KFeCl4 (P21/c)

The starting structure is Materials Project mp-28435.

VASP relaxed the cell in r2SCAN, with PBE PAW potentials (Cl, K_sv, Fe), a 450 eV cutoff, Gaussian smearing of 0.02 eV. A copy was also relaxed with PBEsol (VASP) and the machine-learned potential MACE-MPA-0.

Computing times, on virtual CPUs of a shared Intel Xeon server
Method | k-points | One run
r2SCAN (VASP) | 3×2×2 | not given
r2SCAN (GPAW) | 3×2×2 | 22 min on 8 CPUs
PBEsol (VASP) | 3×2×2 | not given
HSE06 (Quantum ESPRESSO) | 2×1×1 | not given
MACE-MPA-0 | n/a | under 1 s on 1 CPU
One run is the wall time to compute the 24-atom cell from scratch, at fixed geometry with those k-points, plus any analysis of its bands, orbitals and charges, which differs between methods.

r2SCAN often misses the gap of magnetic compounds like this one. Bulk KFeCl4 was computed with parallel spins. At its relaxed geometry under PBEsol, one antiparallel start ends within 15 meV per magnetic atom, so the true order is left open.

Property | Method and value
Formation energy (eV/atom) | r2SCAN gives −1.532, PBEsol gives −1.224, MACE-MPA-0 gives −1.372
Bulk modulus (GPa) | MACE-MPA-0 gives 10

At 0 K, MACE-MPA-0 finds no imaginary vibration in a supercell of 48 atoms.

data_KFeCl4
_symmetry_space_group_name_H-M 'P21/c'
_symmetry_Int_Tables_number 14
_cell_length_a 7.301
_cell_length_b 9.883
_cell_length_c 12.121
_cell_angle_alpha 90
_cell_angle_beta 126.98
_cell_angle_gamma 90
loop_
_atom_site_label
_atom_site_fract_x
_atom_site_fract_y
_atom_site_fract_z
Cl1 0.2685 0.3181 0.4447
Cl2 0.18 0.5358 0.1884
Cl3 0.6963 0.4517 0.1859
Cl4 0.8824 0.1694 0.0555
K1 0.4322 0.2441 0.2534
Fe1 0.067 0.4939 0.3174

K has 8 Cl at 3.22 to 3.29 Å; Fe has 4 Cl at 2.20 Å.